Computed properties of In3Sb3SeTe2S6 (Cm)

In3Sb3SeTe2S6 was built from In3Sb3SeTe8 (Cm; itself made from Sb2Te3 by substitution) by replacing 75% of the Te by S in an ordered pattern.

Method
PBE+D3(BJ): plane-wave DFT (VASP), gave the structure
MACE-MPA-0+D3(BJ): machine-learned potential, relaxed for itself

Computing times, on virtual CPUs of a shared server
Method | k-points | One run
PBE+D3(BJ) (VASP) | 6×6×3 | 4.1 min on 4 CPUs
MS2 (VASP) | 6×6×3 | 6.4 min on 8 CPUs
MACE-MPA-0+D3(BJ) | n/a | under 1 s on 1 CPU
One run is the wall time to compute the 15-atom cell from scratch, at fixed geometry with those k-points, plus any analysis of its bands, orbitals and charges, which differs between methods.

Spin-orbit coupling is left out of the properties listed below, though the crystal holds Te. The formation energy's elemental references include the S8 molecule.

Structure
data_In3Sb3SeTe2S6
_symmetry_space_group_name_H-M 'Cm'
_symmetry_Int_Tables_number 8
_cell_length_a 20.585
_cell_length_b 3.949
_cell_length_c 10.461
_cell_angle_alpha 90
_cell_angle_beta 117.41
_cell_angle_gamma 90
loop_
_atom_site_label
_atom_site_fract_x
_atom_site_fract_y
_atom_site_fract_z
Se1 0.188 0 0.3433
In1 0.5995 0 0.188
In2 0.7376 0 0.8038
In3 0.2614 0 0.1851
Sb1 0.4064 0 0.8199
Sb2 0.9282 0 0.1781
Sb3 0.0721 0 0.8229
S1 0.4791 0 0.6746
Te1 0.8634 0 0.3682
S2 0.0107 0 0.0105
Te2 0.1352 0 0.6216
S3 0.5143 0 0.3168
S4 0.6685 0 0.0093
S5 0.8214 0 0.6714
S6 0.3141 0 0.9865

Properties
Band gap (eV): PBE+D3(BJ) gives 0.24
Formation energy (eV/atom): PBE+D3(BJ) gives −0.399, MACE-MPA-0+D3(BJ) gives −0.421
Volume per atom (Å³): PBE+D3(BJ) gives 25.16, MACE-MPA-0+D3(BJ) gives 25.13
Bulk modulus (GPa): MACE-MPA-0+D3(BJ) gives 34

Stability
At 0 K, MACE-MPA-0+D3(BJ) finds no imaginary vibration in a supercell of 60 atoms. Its PBE+D3(BJ) energy of mixing from In3Sb3SeTe8 and In3Sb3SeS8 in the Cm structure is +19 meV/atom.